Relaxed structures: YPtZn

Superlattices of YPtZn and YAuZn were built with (001) interfaces. Each has n planes of Pt and then n of Au, and n was varied. Each stands free: its atoms and lattice relaxed, so the two kinds of layer share one in-plane lattice. The two pure crystals are given unstrained, in the same structure.

Y2PtAuZn2 (P4mm), 2 + 2 superlattice, unstable to distortion according to a learned potential, relaxed in PBEsol (Quantum ESPRESSO) (doubtful: the k-mesh, or the interpolation on it, may be too coarse):
{"group": "P4mm", "cell": {"a": 3.514, "c": 18.538}, "sites": [["Au", "1a", 0, 0, 0.3439], ["Au", "1b", 0.5, 0.5, 0.0879], ["Pt", "1a", 0, 0, 0.8365], ["Pt", "1b", 0.5, 0.5, 0.5928], ["Y", "1a", 0, 0, 0.5073], ["Y", "1a", 0, 0, 0.9956], ["Y", "1b", 0.5, 0.5, 0.2513], ["Y", "1b", 0.5, 0.5, 0.7516], ["Zn", "1a", 0, 0, 0.1578], ["Zn", "1a", 0, 0, 0.6592], ["Zn", "1b", 0.5, 0.5, 0.4128], ["Zn", "1b", 0.5, 0.5, 0.9034]]}
